Relaxed structures: PtGe2

In PtGe2, every Pt atom was replaced by Si or Sn. Each began in the structure of PtGe2, and the atoms and the lattice relaxed within its symmetry.

SiGe2 (Pnnm), unstable to distortion according to a learned potential, relaxed in PBE:
{"group": "Pnnm", "cell": {"a": 5.83, "b": 6.524, "c": 2.947}, "sites": [["Ge", "4g", 0.1569, 0.6361, 0], ["Si", "2a", 0, 0, 0]]}

SnGe2 (Pnnm), unstable to distortion according to a learned potential, relaxed in PBE:
{"group": "Pnnm", "cell": {"a": 6.337, "b": 7.304, "c": 3.142}, "sites": [["Ge", "4g", 0.1347, 0.6295, 0], ["Sn", "2a", 0, 0, 0]]}
